TaNbMo (P3m1)

This crystal was derived from TaWMo (P3m1; itself made from Mo by substitution) by replacing W by Nb.

Method
PBE: plane-wave DFT (GPAW), gave the structure
MACE-MPA-0: machine-learned potential, relaxed for itself

Computing times, on virtual CPUs of a shared server
Method | k-points | One run
PBE (GPAW) | 9×9×12 | 91 s on 2 CPUs
r2SCAN+rVV10 (VASP) | 9×9×12 | not given
MACE-MPA-0 | n/a | under 1 s on 1 CPU
One run is the wall time to compute the 3-atom cell from scratch, at fixed geometry with those k-points, plus any analysis of its bands, orbitals and charges, which differs between methods.

The density of states is a broadened average over interpolated bands, and can be 20% or more from the value at the Fermi level itself. The Fermi velocity is from interpolated bands, which at times puts it 10 to 20% too low.

Properties
Property | Method and value
Formation energy (eV/atom) | PBE gives −0.081, MACE-MPA-0 gives −0.078
Volume per atom (Å³) | PBE gives 17.26, MACE-MPA-0 gives 17.26
Bulk modulus (GPa) | MACE-MPA-0 gives 233
Density of states at E_F (states/eV per atom) | PBE gives 0.96
Mean Fermi velocity (10⁵ m/s) | PBE gives 4.8

It has no band gap in PBE, and the states at the Fermi level are mainly Ta d, Nb d and Mo d.

Stability
At 0 K, MACE-MPA-0 finds no imaginary vibration in a supercell of 48 atoms.

Structure
The crystal is trigonal (P3m1). Its primitive cell in POSCAR format:
TaNbMo
1.0
-4.5525 0 0
2.2762 3.9426 0
0 0 -2.8854
Mo Ta Nb
1 1 1
Direct
0 0 0.0052
0.3333 0.6667 0.6813
0.6667 0.3333 0.3135